Computed properties of Nb2Co3Ag (R-3m)

Nb2Co3Ag was built from Ti2Co3Ag (R-3m; itself made from TiCo2 by substitution) by replacing Ti by Nb.

Method
PBE: plane-wave DFT (GPAW), gave the structure
MACE-MPA-0: machine-learned potential, relaxed for itself
optB88-vdW: plane-wave DFT (VASP), at the PBE geometry

Computing times, on virtual CPUs of a shared server
Method | k-points | One run
PBE (GPAW) | 9×9×9 | 3.1 min on 8 CPUs
optB88-vdW (VASP) | 9×9×9 | not given
MACE-MPA-0 | n/a | under 1 s on 1 CPU
One run is the wall time to compute the 6-atom cell from scratch, at fixed geometry with those k-points, plus any analysis of its bands, orbitals and charges, which differs between methods.

A machine-learned potential finds that this structure, once disturbed, distorts and gains at least 9 meV per atom. The density of states is a broadened average over interpolated bands, and can be 20% or more from the value at the Fermi level itself. The spins were started parallel, and another order may lie lower.

Properties
Formation energy (eV/atom): PBE gives 0.168, MACE-MPA-0 gives 0.167
Spin moment per atom (μB): PBE gives 0.81, optB88-vdW gives 0.69
Volume per atom (Å³): PBE gives 14.31, MACE-MPA-0 gives 14.06
Bulk modulus (GPa): MACE-MPA-0 gives 182
Density of states at E_F (states/eV per atom): PBE gives 1.52, optB88-vdW gives 1.75

It has no band gap in PBE, and the states at the Fermi level are mainly Co d and Nb d.

Stability
At 0 K, MACE-MPA-0 finds it unstable, with imaginary vibration at the zone centre (down to 36i cm⁻¹). In PBE it is unstable against its elements.

Structure
data_Nb2Co3Ag
_symmetry_space_group_name_H-M 'R-3m'
_symmetry_Int_Tables_number 166
_cell_length_a 4.859
_cell_length_b 4.859
_cell_length_c 12.596
_cell_angle_alpha 90
_cell_angle_beta 90
_cell_angle_gamma 120
loop_
_atom_site_label
_atom_site_fract_x
_atom_site_fract_y
_atom_site_fract_z
Nb1 0 0 0.3847
Co1 0 0.5 0.5
Ag1 0 0 0